Relaxed structures: ZrTi2PtSi4

In ZrTi2PtSi4, every Pt atom was replaced by Co, Ni or Pd. Each began in the structure of ZrTi2PtSi4, and the atoms and the lattice relaxed within its symmetry.

ZrTi2PdSi4 (Pm), relaxed in PBEsol (VASP):
{"group": "Pm", "cell": {"a": 4.949, "b": 3.669, "c": 6.803, "beta": 90.69}, "sites": [["Pd", "1a", 0.8742, 0, 0.1381], ["Si", "1a", 0.1384, 0, 0.5647], ["Si", "1a", 0.3541, 0, 0.0407], ["Si", "1b", 0.654, 0.5, 0.9556], ["Si", "1b", 0.8595, 0.5, 0.4603], ["Ti", "1a", 0.6179, 0, 0.6919], ["Ti", "1b", 0.1382, 0.5, 0.8221], ["Zr", "1b", 0.3637, 0.5, 0.3267]]}
